Monoclinic CoBa2I6 from first principles

This crystal was derived from MgPb2I6 (C2/m) by replacing Mg by Co, then replacing Pb by Ba.

Structure relaxed by r2SCAN+rVV10 in our DFT code. Also run on that structure: the hybrid HSE06 (our DFT code).

Computing times, on virtual CPUs of a shared AMD EPYC server
Method | k-points | One run
r2SCAN+rVV10 (our DFT code) | 5×5×2 | 84 s on 2 CPUs
r2SCAN (our DFT code) | 5×5×2 | 87 s on 1 CPU
SCAN+rVV10 (VASP) | 5×5×2 | not given
HSE06 (our DFT code) | 3×3×1 | 78 s on 2 CPUs
M08-SO (VASP) | 3×3×1 | not given
PBEsol+DMFT (w2dynamics) | 8×8×4 | not given
One run is the wall time to compute the 9-atom cell from scratch, at fixed geometry with those k-points, plus any analysis of its bands, orbitals and charges, which differs between methods. DMFT's k-points and times are for primitive cells, which can have fewer atoms, and one run covers its bands and all the iterations of its loop.

An atom moved by 1.2 Å as the cell relaxed, so its bonds may not be those that it was built with. The cell's proportions changed by 29% as it relaxed. A machine-learned potential finds that this structure, once disturbed, distorts and gains at least 55 meV per atom. Spin-orbit coupling is left out of the properties listed below, though the crystal holds I. The formation energy's elemental references include the I2 molecule. Bulk CoBa2I6 was computed with parallel spins. At its relaxed geometry under rVV10, the lower of two antiparallel starts ends within 15 meV per magnetic atom, so the true order is left open.

Method | Band gap (eV) | Formation energy (eV/atom) | Spin moment per atom (μB) | Volume per atom (Å³)
r2SCAN+rVV10 | 0.59 | −1.681 | 0.33 | 38.24
HSE06 | 2.02 | n/a | 0.33 | n/a

In r2SCAN+rVV10 the valence edge is mainly I p; the conduction edge is mainly Co d. M08-SO typically makes a semiconductor's gap 1.7 eV too wide. The hybrid M08-SO in the program VASP disagrees on the band gap, giving 4.53 eV. Local-orbital LDA in the program GPAW disagrees on the band gap, giving 0.00 eV. Dynamical mean-field theory (PBEsol+DMFT in w2dynamics; U = 8.1 eV and J = 0.88 eV on Co d; a static U of 3 eV on I p) describes the paramagnet at 600 K. Such results depend on U and J, and a gap is typically 0.6 eV off. The paramagnet is an insulator, whose states are 12% Co d just below the gap and 13% just above. It has a gap of about 3.7 eV and unscreened d moments of up to 3.0 μB.

At 0 K, r2SCAN+rVV10 finds it unstable, with imaginary vibration at the zone centre (down to 84i cm⁻¹).

data_CoBa2I6
_symmetry_space_group_name_H-M 'C2/m'
_symmetry_Int_Tables_number 12
_cell_length_a 14.023
_cell_length_b 4.639
_cell_length_c 10.59
_cell_angle_alpha 90
_cell_angle_beta 92.12
_cell_angle_gamma 90
loop_
_atom_site_label
_atom_site_fract_x
_atom_site_fract_y
_atom_site_fract_z
Co1 0 0 0
I1 0.0573 0 0.2378
I2 0.365 0 0.4476
I3 0.3645 0 0.0498
Ba1 0.2492 0 0.7332